Relaxed structures: CaIn2Se4

In CaIn2Se4, every Ca atom was replaced by Mg, Sr or Cd. Each began in the structure of CaIn2Se4, and the atoms and the lattice relaxed within its symmetry.

CaIn2Se4 (I422), relaxed in BEEF-vdW (VASP):
{"group": "I422", "cell": {"a": 7.781, "c": 6.774}, "sites": [["Ca", "2a", 0, 0, 0], ["In", "4c", 0, 0.5, 0], ["Se", "8j", 0.1849, 0.3151, 0.75]]}

CaIn2Se4 (I422), relaxed in WC (GPAW):
{"group": "I422", "cell": {"a": 7.519, "c": 6.605}, "sites": [["Ca", "2a", 0, 0, 0], ["In", "4c", 0, 0.5, 0], ["Se", "8j", 0.1895, 0.3105, 0.75]]}

CaIn2Se4 (I422), relaxed in r2SCAN+D3(BJ) (our DFT code):
{"group": "I422", "cell": {"a": 7.573, "c": 6.65}, "sites": [["Ca", "2a", 0, 0, 0], ["In", "4c", 0, 0.5, 0], ["Se", "8j", 0.1866, 0.3134, 0.75]]}

CaIn2Se4 (I422), relaxed in optB88-vdW (CP2K):
{"group": "I422", "cell": {"a": 7.677, "c": 6.746}, "sites": [["Ca", "2a", 0, 0, 0], ["In", "4c", 0, 0.5, 0], ["Se", "8j", 0.1884, 0.3116, 0.75]]}

MgIn2Se4 (I422), unstable to distortion according to a learned potential, relaxed in r2SCAN (our DFT code):
{"group": "I422", "cell": {"a": 7.458, "c": 6.658}, "sites": [["In", "4c", 0, 0.5, 0], ["Mg", "2a", 0, 0, 0], ["Se", "8j", 0.1897, 0.3103, 0.75]]}

MgIn2Se4 (I422), unstable to distortion according to a learned potential, relaxed in PBEsol (our DFT code):
{"group": "I422", "cell": {"a": 7.343, "c": 6.594}, "sites": [["In", "4c", 0, 0.5, 0], ["Mg", "2a", 0, 0, 0], ["Se", "8j", 0.194, 0.306, 0.75]]}

MgIn2Se4 (I422), unstable to distortion according to a learned potential, relaxed in BEEF-vdW (VASP):
{"group": "I422", "cell": {"a": 7.563, "c": 6.755}, "sites": [["In", "4c", 0, 0.5, 0], ["Mg", "2a", 0, 0, 0], ["Se", "8j", 0.1902, 0.3098, 0.75]]}

MgIn2Se4 (I422), unstable to distortion according to a learned potential, relaxed in WC (GPAW):
{"group": "I422", "cell": {"a": 7.336, "c": 6.591}, "sites": [["In", "4c", 0, 0.5, 0], ["Mg", "2a", 0, 0, 0], ["Se", "8j", 0.1942, 0.3058, 0.75]]}

MgIn2Se4 (I422), unstable to distortion according to a learned potential, relaxed in r2SCAN+D3(BJ) (our DFT code):
{"group": "I422", "cell": {"a": 7.38, "c": 6.623}, "sites": [["In", "4c", 0, 0.5, 0], ["Mg", "2a", 0, 0, 0], ["Se", "8j", 0.1916, 0.3084, 0.75]]}

MgIn2Se4 (I422), unstable to distortion according to a learned potential, relaxed in optB88-vdW (CP2K):
{"group": "I422", "cell": {"a": 7.554, "c": 6.741}, "sites": [["In", "4c", 0, 0.5, 0], ["Mg", "2a", 0, 0, 0], ["Se", "8j", 0.1914, 0.3086, 0.75]]}

SrIn2Se4 (I422), relaxed in PBEsol (our DFT code):
{"group": "I422", "cell": {"a": 7.723, "c": 6.635}, "sites": [["In", "4c", 0, 0.5, 0], ["Se", "8j", 0.1841, 0.3159, 0.75], ["Sr", "2a", 0, 0, 0]]}

SrIn2Se4 (I422), relaxed in BEEF-vdW (VASP):
{"group": "I422", "cell": {"a": 7.999, "c": 6.801}, "sites": [["In", "4c", 0, 0.5, 0], ["Se", "8j", 0.1796, 0.3204, 0.75], ["Sr", "2a", 0, 0, 0]]}

SrIn2Se4 (I422), relaxed in WC (GPAW):
{"group": "I422", "cell": {"a": 7.719, "c": 6.63}, "sites": [["In", "4c", 0, 0.5, 0], ["Se", "8j", 0.1843, 0.3157, 0.75], ["Sr", "2a", 0, 0, 0]]}

SrIn2Se4 (I422), relaxed in r2SCAN+D3(BJ) (our DFT code):
{"group": "I422", "cell": {"a": 7.78, "c": 6.678}, "sites": [["In", "4c", 0, 0.5, 0], ["Se", "8j", 0.1815, 0.3185, 0.75], ["Sr", "2a", 0, 0, 0]]}

SrIn2Se4 (I422), relaxed in optB88-vdW (CP2K):
{"group": "I422", "cell": {"a": 7.879, "c": 6.771}, "sites": [["In", "4c", 0, 0.5, 0], ["Se", "8j", 0.1835, 0.3165, 0.75], ["Sr", "2a", 0, 0, 0]]}

CdIn2Se4 (I422), unstable to distortion according to a learned potential, relaxed in r2SCAN (our DFT code):
{"group": "I422", "cell": {"a": 7.515, "c": 6.705}, "sites": [["Cd", "2a", 0, 0, 0], ["In", "4c", 0, 0.5, 0], ["Se", "8j", 0.1877, 0.3123, 0.75]]}

CdIn2Se4 (I422), unstable to distortion according to a learned potential, relaxed in PBEsol (our DFT code):
{"group": "I422", "cell": {"a": 7.38, "c": 6.638}, "sites": [["Cd", "2a", 0, 0, 0], ["In", "4c", 0, 0.5, 0], ["Se", "8j", 0.1924, 0.3076, 0.75]]}

CdIn2Se4 (I422), unstable to distortion according to a learned potential, relaxed in BEEF-vdW (VASP):
{"group": "I422", "cell": {"a": 7.683, "c": 6.811}, "sites": [["Cd", "2a", 0, 0, 0], ["In", "4c", 0, 0.5, 0], ["Se", "8j", 0.1866, 0.3134, 0.75]]}

CdIn2Se4 (I422), unstable to distortion according to a learned potential, relaxed in WC (GPAW):
{"group": "I422", "cell": {"a": 7.368, "c": 6.635}, "sites": [["Cd", "2a", 0, 0, 0], ["In", "4c", 0, 0.5, 0], ["Se", "8j", 0.1927, 0.3073, 0.75]]}

CdIn2Se4 (I422), unstable to distortion according to a learned potential, relaxed in r2SCAN+D3(BJ) (our DFT code):
{"group": "I422", "cell": {"a": 7.435, "c": 6.668}, "sites": [["Cd", "2a", 0, 0, 0], ["In", "4c", 0, 0.5, 0], ["Se", "8j", 0.1897, 0.3103, 0.75]]}

CdIn2Se4 (I422), unstable to distortion according to a learned potential, relaxed in optB88-vdW (CP2K):
{"group": "I422", "cell": {"a": 7.596, "c": 6.795}, "sites": [["Cd", "2a", 0, 0, 0], ["In", "4c", 0, 0.5, 0], ["Se", "8j", 0.1896, 0.3104, 0.75]]}

SrIn2Se4 (I422), held on the lattice of CaIn2Se4, relaxed in r2SCAN (our DFT code):
{"group": "I422", "cell": {"a": 7.657, "c": 6.685}, "sites": [["In", "4c", 0, 0.5, 0], ["Se", "8j", 0.1837, 0.3163, 0.75], ["Sr", "2a", 0, 0, 0]]}

SrIn2Se4 (I422), held on the lattice of CaIn2Se4, relaxed in PBEsol (our DFT code):
{"group": "I422", "cell": {"a": 7.521, "c": 6.608}, "sites": [["In", "4c", 0, 0.5, 0], ["Se", "8j", 0.1884, 0.3116, 0.75], ["Sr", "2a", 0, 0, 0]]}

SrIn2Se4 (I422), held on the lattice of CaIn2Se4, relaxed in BEEF-vdW (VASP):
{"group": "I422", "cell": {"a": 7.782, "c": 6.774}, "sites": [["In", "4c", 0, 0.5, 0], ["Se", "8j", 0.1839, 0.3161, 0.75], ["Sr", "2a", 0, 0, 0]]}

SrIn2Se4 (I422), held on the lattice of CaIn2Se4, relaxed in WC (GPAW):
{"group": "I422", "cell": {"a": 7.52, "c": 6.605}, "sites": [["In", "4c", 0, 0.5, 0], ["Se", "8j", 0.1885, 0.3115, 0.75], ["Sr", "2a", 0, 0, 0]]}

SrIn2Se4 (I422), held on the lattice of CaIn2Se4, relaxed in r2SCAN+D3(BJ) (our DFT code):
{"group": "I422", "cell": {"a": 7.573, "c": 6.65}, "sites": [["In", "4c", 0, 0.5, 0], ["Se", "8j", 0.1856, 0.3144, 0.75], ["Sr", "2a", 0, 0, 0]]}

SrIn2Se4 (I422), held on the lattice of CaIn2Se4, relaxed in optB88-vdW (CP2K):
{"group": "I422", "cell": {"a": 7.677, "c": 6.746}, "sites": [["In", "4c", 0, 0.5, 0], ["Se", "8j", 0.1874, 0.3126, 0.75], ["Sr", "2a", 0, 0, 0]]}
